Tetragonal Ru2PtCuAl2 from first principles

Ru2PtCuAl2 was derived from Ru2IrCuAl2 (P4/mmm; itself made from RuAl by substitution) by replacing Ir by Pt.

The geometry is from PBE (VASP, 500 eV cutoff) under symmetry constraints. Values from the machine-learned potential SevenNet-0 follow a separate relaxation.

Computing times, on virtual CPUs of a shared server
Method | k-points | One run
PBE (VASP) | 13×13×4 | 3.2 min on 1 CPU
r2SCAN (VASP) | 13×13×4 | 3 min on 4 CPUs
SevenNet-0 | n/a | under 1 s on 1 CPU
One run is the wall time to compute the 6-atom cell from scratch, at fixed geometry with those k-points, plus any analysis of its bands, orbitals and charges, which differs between methods.

The plasma energy is the unscreened one, from the bands' slopes on the Fermi surface, which was sampled on a fine grid of its own, and not on the k-mesh. It is not the plasmon's energy, which is shifted by transitions between bands. Among metals that have been measured, Drude fits to optical data mostly come within 10% of such values for simple and noble metals. They are up to about 40% lower for transition metals and their compounds, and lower still for strongly correlated ones. The mean over directions is a root mean square. Spin-orbit coupling can matter with Pt: in tests on metals with 5d elements, it lowered the plasma energy by 5% typically and 17% at most. The product ρλ of resistivity and mean free path follows from the Fermi surface alone, which was sampled on a fine grid of its own, and not on the k-mesh. It assumes one mean free path λ for all electrons, and gives neither ρ nor λ by itself. The smaller it is, the less resistivity a thin film's or wire's surfaces add. As a guide to real films it is rough: among metals that have been measured, fits to resistivity against thickness match it for some, and are larger for most, at times tenfold. The mean over directions is a harmonic one, and can be far from the value in any one direction: here the values in the basal plane and along c differ by a factor of up to 2.3. Spin-orbit coupling can matter with Pt: in tests on W and Pt, it raised ρλ by 10 to 25%.

The crystal is tetragonal (P4/mmm). Its primitive cell in extended XYZ format, in Å:
6
Lattice="3.0401 0 0 0 3.0401 0 0 0 8.9047" pbc="T T T"
Al 0 0 2.837
Al 0 0 6.068
Cu 0 0 0
Ru 1.52 1.52 1.46
Ru 1.52 1.52 7.444
Pt 1.52 1.52 4.452

Property | Method and value
Formation energy (eV/atom) | PBE gives −0.411, SevenNet-0 gives −0.459
Volume per atom (Å³) | PBE gives 13.72, SevenNet-0 gives 13.82
Drude plasma energy (mean over directions), in eV | PBE gives 4.73
Resistivity times mean free path, ρλ (mean over directions), in 10⁻¹⁶ Ω m² | PBE gives 8.61

It has no band gap in PBE, and the states at the Fermi level are mainly Ru d.

At 0 K, SevenNet-0 finds it unstable, with imaginary vibration in a supercell of 24 atoms (down to 56i cm⁻¹).